Relaxed structures: Co2FeAl

In Co2FeAl, one Al atom in 8 was replaced by Ag or Au. All runs used one cell of 32 atoms, in which the atoms and the lattice relaxed.

Ag substituting for Al in Co2FeAl (Fm-3m), 1 in 8, spin-polarized, relaxed in r2SCAN (VASP):
{"group": "Fm-3m", "cell": {"a": 11.386}, "sites": [["Ag", "4b", 0, 0, 0.5], ["Al", "4a", 0, 0, 0], ["Al", "24d", 0, 0.25, 0.25], ["Co", "32f", 0.1249, 0.1249, 0.1249], ["Co", "32f", 0.127, 0.127, 0.373], ["Fe", "8c", 0.25, 0.25, 0.25], ["Fe", "24e", 0, 0, 0.2484]]}

Ag substituting for Al in Co2FeAl (Fm-3m), 1 in 8, spin-polarized, relaxed in PBEsol (GPAW):
{"group": "Fm-3m", "cell": {"a": 11.315}, "sites": [["Ag", "4b", 0, 0, 0.5], ["Al", "4a", 0, 0, 0], ["Al", "24d", 0, 0.25, 0.25], ["Co", "32f", 0.1243, 0.1243, 0.1243], ["Co", "32f", 0.1287, 0.1287, 0.3713], ["Fe", "8c", 0.25, 0.25, 0.25], ["Fe", "24e", 0, 0, 0.2515]]}

Au substituting for Al in Co2FeAl (Fm-3m), 1 in 8, spin-polarized, relaxed in r2SCAN (VASP):
{"group": "Fm-3m", "cell": {"a": 11.4}, "sites": [["Al", "4a", 0, 0, 0], ["Al", "24d", 0, 0.25, 0.25], ["Au", "4b", 0, 0, 0.5], ["Co", "32f", 0.1249, 0.1249, 0.1249], ["Co", "32f", 0.127, 0.127, 0.373], ["Fe", "8c", 0.25, 0.25, 0.25], ["Fe", "24e", 0, 0, 0.2479]]}

Au substituting for Al in Co2FeAl (Fm-3m), 1 in 8, spin-polarized, relaxed in PBEsol (GPAW):
{"group": "Fm-3m", "cell": {"a": 11.328}, "sites": [["Al", "4a", 0, 0, 0], ["Al", "24d", 0, 0.25, 0.25], ["Au", "4b", 0, 0, 0.5], ["Co", "32f", 0.1243, 0.1243, 0.1243], ["Co", "32f", 0.1294, 0.1294, 0.3706], ["Fe", "8c", 0.25, 0.25, 0.25], ["Fe", "24e", 0, 0, 0.2515]]}
